Computed properties of GeZrO3 (R3m)

GeZrO3 was built from GeHfO3 (R3c; itself made from ZnSnO3 by substitution) by replacing Hf by Zr.

Structure relaxed by HSE06 in the program VASP. Also run on that structure: G0W0@HSE06 (VASP) and RPA@r2SCAN (VASP). Relaxed separately: r2SCAN (VASP).

Computing times, on virtual CPUs of a shared AMD EPYC server
Method | k-points | One run
HSE06 (VASP) | 3×3×3 | not given
r2SCAN (VASP) | 6×6×6 | not given
rSCAN (GPAW) | 6×6×6 | 2.2 min on 2 CPUs
r2SCAN-L (VASP) | 6×6×6 | not given
r2SCAN0 (VASP) | 4×4×4 | not given
G0W0@HSE06 (VASP) | 4×4×4 | not given
QSGW (VASP) | 3×3×3 | not given
RPA@r2SCAN (VASP) | n/a | not given
G0W0+BSE (VASP) | 9×9×9 | not given
One run is the wall time to compute the 5-atom cell from scratch, at fixed geometry with those k-points, plus any analysis of its bands, orbitals and charges, which differs between methods. Semilocal runs correct the energies, forces and stresses of HSE06 (VASP) and r2SCAN0 (VASP) for a coarse k-mesh, and a single run's time leaves them out. The time of a method with +BSE in its name includes its semilocal bands and screening, but not the run whose gap it borrows. The RPA's time for a cell covers about twenty starts of its program, on the primitive cell and several k-meshes, which count as one run.

The G0W0@HSE06 gap is rough, as its basis and k-mesh aren't fully converged. The RPA's numerical error is about 5 meV per atom in a crystal with a clear gap and 15 in one without, or at times three times that, so it doesn't resolve smaller differences. The HSE06 k-mesh is coarse, which can put its gap about 0.1 eV off. A review of the runs doubts the band gap from QSGW (VASP), as the step to a band edge, which was taken from another method's bands, may not hold here.

The crystal is trigonal (R3m). Its primitive cell in fractional coordinates:
a, b, c = 4.152, 4.152, 4.152 Å; α, β, γ = 88.76°, 88.76°, 88.76°
O 0.9389 0.9389 0.4897
O 0.4897 0.9389 0.9389
O 0.9389 0.4897 0.9389
Ge 0.6179 0.6179 0.6179
Zr 0.0117 0.0117 0.0117

Zr has 6 O at 2.02 to 2.22 Å; Ge has 3 O at 1.96 Å.

At 0 K, PBEsol in the program VASP finds no imaginary vibration at the zone centre.

Property | Method and value
Band gap (eV) | HSE06 gives 4.72, G0W0@HSE06 gives 5.44, r2SCAN gives 3.94
Formation energy (eV/atom) | HSE06 gives −2.547, r2SCAN gives −2.659, RPA@r2SCAN gives −2.570
Volume per atom (Å³) | HSE06 gives 14.31, r2SCAN gives 14.36
Bulk modulus (GPa) | HSE06 gives 120, r2SCAN gives 118
Harmonic-mean hole mass (m_e) | r2SCAN gives 1.55
Shear modulus (GPa) | HSE06 gives 44, r2SCAN gives 43
Debye temperature from elasticity (K) | HSE06 gives 412, r2SCAN gives 408

In HSE06 the gap is nearly direct. QSGW tends to overestimate gaps. The self-consistent QSGW in the program VASP gives a band gap of 6.16 eV. Excitons were added by the Bethe-Salpeter equation (G0W0+BSE, in VASP), on r2SCAN bands moved rigidly to the gap of G0W0@HSE06. In tests, such excitons' binding energies lay 10 to 90% above those of published calculations. The ions are held still. In a polar crystal their screening weakens the real binding, at times severalfold if it is well under 1 eV. The equation's k-mesh and limited bands can put its refractive index 5% off, or 10% near the absorption edge. Too narrow a borrowed gap puts the excitons too low by as much, and an index too high. In G0W0+BSE, the lowest direct exciton's binding energy is 0.61 eV, the lowest bright exciton's energy is 4.96 eV and the mean refractive index at 589 nm is 2.17. The binding energy counts from the smallest direct gap, and that exciton is dark or weak.